RbInSe (Cmcm)

This crystal was derived from RbAuSe (Cmcm) by replacing Au by In.

How was it computed?
PBE: plane-wave DFT (VASP), gave the structure
MACE-MPA-0: machine-learned potential, relaxed for itself

Computing times, on virtual CPUs of a shared server
Method | k-points | One run
PBE (VASP) | 7×7×5 | 6.4 min on 1 CPU
MACE-MPA-0 | n/a | under 1 s on 1 CPU
One run is the wall time to compute the 6-atom cell from scratch, at fixed geometry with those k-points, plus any analysis of its bands, orbitals and charges, which differs between methods.

An atom moved by 1.0 Å as the cell relaxed, so its bonds may not be those that it was built with. The cell's proportions changed by 28% as it relaxed. A machine-learned potential finds that this structure, once disturbed, distorts and gains at least 213 meV per atom.

What does the calculation predict?
Formation energy (eV/atom): PBE gives −0.494, MACE-MPA-0 gives −0.490
Volume per atom (Å³): PBE gives 33.69, MACE-MPA-0 gives 33.14

It has no band gap in PBE.

What is known of its stability?
At 0 K, MACE-MPA-0 finds it unstable against strain.

Where are the atoms?
data_RbInSe
_symmetry_space_group_name_H-M 'Cmcm'
_symmetry_Int_Tables_number 63
_cell_length_a 6.128
_cell_length_b 9.492
_cell_length_c 6.952
_cell_angle_alpha 90
_cell_angle_beta 90
_cell_angle_gamma 90
loop_
_atom_site_label
_atom_site_fract_x
_atom_site_fract_y
_atom_site_fract_z
Se1 0 0.3027 0.25
Rb1 0 0.6542 0.25
In1 0 0 0